Relaxed structures: LiNi2InF8

In LiNi2InF8, every Ni atom was replaced by Cr or Pt. Each began in the structure of LiNi2InF8, and the atoms and the lattice relaxed within its symmetry.

LiPt2InF8 (I422), held on the lattice of LiNi2InF8, relaxed in PBE (Quantum ESPRESSO):
{"group": "I422", "cell": {"a": 5.196, "c": 10.179}, "sites": [["F", "16k", 0.1767, 0.3204, 0.8957], ["In", "2b", 0, 0, 0.5], ["Li", "2a", 0, 0, 0], ["Pt", "4d", 0, 0.5, 0.25]]}
